Computed properties of TaTi3Ru4 (Cmmm)

TaTi3Ru4 was modelled from TaNb3Ru4 (Cmmm; itself made from NbRu by substitution) by replacing Nb by Ti.

How was it computed?
The geometry is from PBE (Quantum ESPRESSO, 60 Ry cutoff) under symmetry constraints. Values from the machine-learned potential PET-OMAD-S follow a separate relaxation.

Computing times, on virtual CPUs of a shared server
Method | k-points | One run
PBE (Quantum ESPRESSO) | 6×6×12 | 5.1 min on 8 CPUs
PET-OMAD-S | n/a | under 1 s on 1 CPU
One run is the wall time to compute the 8-atom cell from scratch, at fixed geometry with those k-points, plus any analysis of its bands, orbitals and charges, which differs between methods.

The density of states is a broadened average over interpolated bands, and can be 20% or more from the value at the Fermi level itself. The orbitals' densities at the program's own Fermi level add up to more than the PBE density of states. Two such values in three are over 10% too low, and some by half.

What does the calculation predict?
Method | Formation energy (eV/atom) | Volume per atom (Å³) | Bulk modulus (GPa) | Density of states at E_F (states/eV per atom)
PBE | −0.660 | 14.98 | n/a | 0.42
PET-OMAD-S | −0.655 | 14.49 | 218 | n/a

It has no band gap in PBE, and the states at the Fermi level are mainly Ti d and Ru d.

What is known of its stability?
At 0 K, PET-OMAD-S finds no imaginary vibration in a supercell of 16 atoms.

Where are the atoms?
data_TaTi3Ru4
_symmetry_space_group_name_H-M 'Cmmm'
_symmetry_Int_Tables_number 65
_cell_length_a 6.207
_cell_length_b 12.432
_cell_length_c 3.106
_cell_angle_alpha 90
_cell_angle_beta 90
_cell_angle_gamma 90
loop_
_atom_site_label
_atom_site_fract_x
_atom_site_fract_y
_atom_site_fract_z
Ti1 0 0.2498 0
Ti2 0 0 0
Ru1 0.2479 0.1263 0.5
Ta1 0 0.5 0